Computed properties of ZrTiCoRuSi2 (Pm)

This crystal was built from ZrTiRu2Si2 (Pmn21; itself made from TiRuSi by substitution) by replacing 50% of the Ru by Co in an ordered pattern.

The geometry is from PBEsol (Quantum ESPRESSO, 40 Ry cutoff) under symmetry constraints. Single-point runs followed with r2SCAN (VASP). Values from the machine-learned potential PET-OMat-S follow a separate relaxation.

Computing times, on virtual CPUs of a shared server
Method | k-points | One run
PBEsol (Quantum ESPRESSO) | 7×5×4 | 3.4 min on 8 CPUs
r2SCAN (VASP) | 7×5×4 | not given
PET-OMat-S | n/a | under 1 s on 1 CPU
One run is the wall time to compute the 12-atom cell from scratch, at fixed geometry with those k-points, plus any analysis of its bands, orbitals and charges, which differs between methods.

The density of states is a broadened average over interpolated bands, and can be 20% or more from the value at the Fermi level itself. The properties listed below are for a state with no moment on Co.

The crystal is monoclinic (Pm). Its primitive cell in POSCAR format:
ZrTiCoRuSi2
1.0
3.8616 0 0
0 6.2827 0.0163
0 0.0185 7.076
Si Ti Zr Ru Co
4 2 2 2 2
Direct
0 0.5348 0.6067
0.5 0.9801 0.376
0 0.0233 0.8934
0.5 0.4587 0.125
0.5 0.7373 0.8052
0 0.259 0.3096
0 0.756 0.1929
0.5 0.24 0.6884
0 0.9065 0.565
0 0.4036 0.9393
0.5 0.6028 0.4333
0.5 0.0979 0.0651

Method | Formation energy (eV/atom) | Volume per atom (Å³) | Bulk modulus (GPa) | Density of states within 0.4 eV of E_F (states/eV per atom)
PBEsol | −0.870 | 14.31 | n/a | 0.69
PET-OMat-S | −0.826 | 14.74 | 173 | n/a
r2SCAN | n/a | n/a | n/a | 0.61

It has no band gap in PBEsol.

At 0 K, PET-OMat-S finds no imaginary vibration in a supercell of 48 atoms. Its PBEsol energy of mixing from ZrTiRu2Si2 and ZrTiCo2Si2 in the Pmn21 structure is +15 meV/atom.